Crystal record: Sc3CdGa2 (P4/mmm)

Sc3CdGa2 was derived from Sc3ZnGa2 (P4/mmm) by replacing Zn by Cd.

Method
Structure relaxed by r2SCAN in a DFT program. Relaxed separately: the hybrid HSE06, PBEsol and the machine-learned potential PET-OMAD-S.

Computing times, on virtual CPUs of a shared Intel Xeon server
Method | k-points | One run
r2SCAN | 12×12×4 | 1.7 min on 1 CPU
PBEsol | 12×12×4 | 60 s on 1 CPU
r2SCAN+D3(BJ) | 12×12×4 | 63 s on 1 CPU
HSEsol | 10×10×3 | 70 s on 4 CPUs
HSE06 | 10×10×3 | 84 s on 4 CPUs
PET-OMAD-S | n/a | under 1 s on 1 CPU
One run is the wall time to compute the 6-atom cell from scratch, at fixed geometry with those k-points, plus any analysis of its bands, orbitals and charges, which differs between methods.

HSE06 tends to make a metal's bands too wide and its moments too large, so a GGA is often nearer to measurement. The density of states is a broadened average over interpolated bands, and can be 20% or more from the value at the Fermi level itself.

Structure
{"space_group": "P4/mmm (No. 123)", "abc_angstrom": [3.373, 3.373, 10.359], "angles": [90, 90, 90], "sites": [["Sc", "1a", 0, 0, 0], ["Sc", "2g", 0, 0, 0.3181], ["Cd", "1d", 0.5, 0.5, 0.5], ["Ga", "2h", 0.5, 0.5, 0.1621]]}

Properties
Property | r2SCAN | HSE06 | PBEsol | PET-OMAD-S
Formation energy (eV/atom) | −0.556 | −0.542 | −0.544 | −0.547
Volume per atom (Å³) | 19.64 | 19.79 | 19.08 | 19.10
Bulk modulus (GPa) | n/a | 79 | 82 | 77
Density of states at E_F (states/eV per atom) | 0.55 | 0.38 | 0.61 | n/a
Shear modulus (GPa) | n/a | 44 | 38 | 34
Debye temperature from elasticity (K) | n/a | 349 | 322 | 307
Highest phonon at Γ (cm⁻¹) | 231 | 233 | 229 | 222

It has no band gap in r2SCAN, and the states at the Fermi level are mainly Sc d. It has none in HSEsol or HSE06 either.

Stability
At 0 K, r2SCAN finds no imaginary vibration at the zone centre.